Relaxed structures: Sc2InF7

In Sc2InF7, a fraction x of the Sc atoms was replaced by Lu. Every composition used one cell of 20 atoms with 4 of these sites, and the atoms and the lattice relaxed.

Sc2InF7 (Cmmm), relaxed in PBEsol (VASP):
{"group": "Cmmm", "cell": {"a": 6.537, "b": 10.709, "c": 4.053}, "sites": [["F", "2a", 0, 0, 0], ["F", "4j", 0, 0.1983, 0.5], ["F", "8p", 0.189, 0.3535, 0], ["In", "2c", 0, 0.5, 0.5], ["Sc", "4i", 0, 0.1914, 0]]}

Sc2InF7 (Cmmm), relaxed in LDA (GPAW):
{"group": "Cmmm", "cell": {"a": 6.426, "b": 10.485, "c": 3.99}, "sites": [["F", "2a", 0, 0, 0], ["F", "4j", 0, 0.2, 0.5], ["F", "8p", 0.189, 0.3548, 0], ["In", "2c", 0, 0.5, 0.5], ["Sc", "4i", 0, 0.192, 0]]}

LuSc3In2F14 (Imm2), relaxed in PBEsol (VASP):
{"group": "Imm2", "cell": {"a": 6.635, "b": 8.216, "c": 10.785}, "sites": [["F", "2a", 0, 0, 0.9981], ["F", "2b", 0, 0.5, 0.0081], ["F", "4c", 0.1807, 0, 0.3528], ["F", "4c", 0.1891, 0.5, 0.3543], ["F", "4c", 0.1899, 0, 0.6487], ["F", "4c", 0.1958, 0.5, 0.6419], ["F", "4d", 0, 0.2424, 0.8002], ["F", "4d", 0, 0.2495, 0.1997], ["In", "4d", 0, 0.2461, 0.4986], ["Lu", "2b", 0, 0.5, 0.8086], ["Sc", "2a", 0, 0, 0.1884], ["Sc", "2a", 0, 0, 0.8082], ["Sc", "2b", 0, 0.5, 0.1963]]}

LuScInF7 (Immm), relaxed in PBEsol (VASP):
{"group": "Immm", "cell": {"a": 6.726, "b": 8.312, "c": 10.882}, "sites": [["F", "2a", 0, 0, 0], ["F", "2d", 0, 0.5, 0], ["F", "8l", 0, 0.242, 0.2007], ["F", "8m", 0.1819, 0, 0.3509], ["F", "8m", 0.197, 0.5, 0.3586], ["In", "4h", 0, 0.2387, 0.5], ["Lu", "4j", 0, 0.5, 0.1965], ["Sc", "4i", 0, 0, 0.1883]]}

LuScInF7 (Immm), relaxed in LDA (GPAW):
{"group": "Immm", "cell": {"a": 6.614, "b": 8.187, "c": 10.654}, "sites": [["F", "2a", 0, 0, 0], ["F", "2d", 0, 0.5, 0], ["F", "8l", 0, 0.2416, 0.2033], ["F", "8m", 0.1816, 0, 0.3523], ["F", "8m", 0.1974, 0.5, 0.3605], ["In", "4h", 0, 0.2383, 0.5], ["Lu", "4j", 0, 0.5, 0.1975], ["Sc", "4i", 0, 0, 0.1887]]}

Lu3ScIn2F14 (Imm2), relaxed in PBEsol (VASP):
{"group": "Imm2", "cell": {"a": 6.808, "b": 8.425, "c": 10.971}, "sites": [["F", "2a", 0, 0, 0.0082], ["F", "2b", 0, 0.5, 0.9982], ["F", "4c", 0.1823, 0, 0.3522], ["F", "4c", 0.1876, 0.5, 0.3582], ["F", "4c", 0.1876, 0, 0.6447], ["F", "4c", 0.1987, 0.5, 0.6444], ["F", "4d", 0, 0.2425, 0.2029], ["F", "4d", 0, 0.2494, 0.7949], ["In", "4d", 0, 0.241, 0.4981], ["Lu", "2a", 0, 0, 0.8123], ["Lu", "2b", 0, 0.5, 0.1935], ["Lu", "2b", 0, 0.5, 0.8032], ["Sc", "2a", 0, 0, 0.1935]]}

Lu2InF7 (Cmmm), relaxed in PBEsol (VASP):
{"group": "Cmmm", "cell": {"a": 6.885, "b": 11.081, "c": 4.263}, "sites": [["F", "2a", 0, 0, 0], ["F", "4j", 0, 0.2053, 0.5], ["F", "8p", 0.1888, 0.3558, 0], ["In", "2c", 0, 0.5, 0.5], ["Lu", "4i", 0, 0.1932, 0]]}
